Computed properties of CaCu2SnSe4 (I-4)

The starting structure is that of Cu2ZnSnS4 (I-4), with Zn replaced by Ca and S replaced by Se.

Method
VASP relaxed the cell in PBEsol, with PBE PAW potentials (Ca_sv, Cu, Se, Sn_d), a 500 eV cutoff, Gaussian smearing of 0.1 eV. That geometry also served for SCAN (VASP). A copy was also relaxed with the machine-learned potential MACE-MPA-0.

Computing times, on virtual CPUs of a shared server
Method | k-points | One run
PBEsol (VASP) | 9×9×9 | 2.6 min on 8 CPUs
SCAN (VASP) | 9×9×9 | 12 min on 12 CPUs
MACE-MPA-0 | n/a | under 1 s on 1 CPU
One run is the wall time to compute the 8-atom cell from scratch, at fixed geometry with those k-points, plus any analysis of its bands, orbitals and charges, which differs between methods.

Structure
Tetragonal, I-4 (No. 82), with a = 5.817 Å, c = 11.999 Å
Ca 2d (1/2, 0, 1/4)
Cu 2a (0, 0, 0), 2c (0, 1/2, 1/4)
Se 8g (0.207, 0.267, 0.1181)
Sn 2b (0, 0, 1/2)

Ca has 4 Se at 2.80 Å; Cu has 4 Se at 2.41 to 2.42 Å; Sn has 4 Se at 2.60 Å.

Properties
Method | Band gap (eV) | Formation energy (eV/atom) | Volume per atom (Å³) | Bulk modulus (GPa)
PBEsol | 0.05 | −0.592 | 25.37 | n/a
MACE-MPA-0 | n/a | −0.628 | 26.55 | 46
SCAN | 0.22 | n/a | n/a | n/a

The PBEsol gap is so narrow that the bands may be crossed or inverted.

Stability
At 0 K, MACE-MPA-0 finds no imaginary vibration in a supercell of 64 atoms.